Crystal record: Sc2NiCu2 (I4/mmm)

This crystal was derived from Sc2PdCu2 (I4/mmm) by replacing Pd by Pt, then replacing Pt by Ni.

We optimised the atoms and lattice with plane-wave r2SCAN in our DFT code, keeping the symmetry. We then ran RPA@r2SCAN (VASP) on the result. For comparison we relaxed it with the hybrid HSE06 (our DFT code) and PBEsol (our DFT code).

Computing times, on virtual CPUs of a shared Intel Xeon server
Method | k-points | One run
r2SCAN (our DFT code) | 12×12×12 | 2 min on 1 CPU
PBEsol (our DFT code) | 12×12×12 | 3 min on 1 CPU
r2SCAN+rVV10 (our DFT code) | 12×12×12 | 80 s on 1 CPU
HSE06 (our DFT code) | 10×10×10 | 1.9 min on 8 CPUs
RPA@r2SCAN (VASP) | n/a | not given
One run is the wall time to compute the 5-atom cell from scratch, at fixed geometry with those k-points, plus any analysis of its bands, orbitals and charges, which differs between methods. The RPA's time for a cell covers about twenty starts of its program, on the primitive cell and several k-meshes, which count as one run.

r2SCAN: This metal's shear constants change too much with the k-mesh or smearing to give. The properties listed below are for a state with no moment on Ni. The RPA's numerical error is about 5 meV per atom in a crystal with a clear gap and 15 in one without, or at times three times that, so it doesn't resolve smaller differences. Its formation energies count from magnetic elements whose own energies can be 0.1 to 0.2 eV per atom off. HSE06 tends to make a metal's bands too wide and its moments too large, so a GGA is often nearer to measurement. The density of states is a broadened average over interpolated bands, and can be 20% or more from the value at the Fermi level itself.

Property | r2SCAN | HSE06 | PBEsol | RPA@r2SCAN
Formation energy (eV/atom) | −0.342 | −0.355 | −0.345 | −0.353
Volume per atom (Å³) | 15.15 | 15.45 | 14.82 | n/a
Bulk modulus (GPa) | 114 | n/a | 117 | n/a
Density of states at E_F (states/eV per atom) | 0.47 | 0.42 | 0.50 | n/a
Highest phonon at Γ (cm⁻¹) | n/a | 279 | 274 | n/a

It has no band gap in r2SCAN. It has none in HSE06 either.

At 0 K, PBEsol finds no imaginary vibration at the zone centre.

The crystal is tetragonal, I4/mmm (No. 139), with a = 3.227 Å, c = 14.548 Å. Its sites are Sc 4e (0, 0, 0.3961); Cu 4e (0, 0, 0.2094); Ni 2a (0, 0, 0).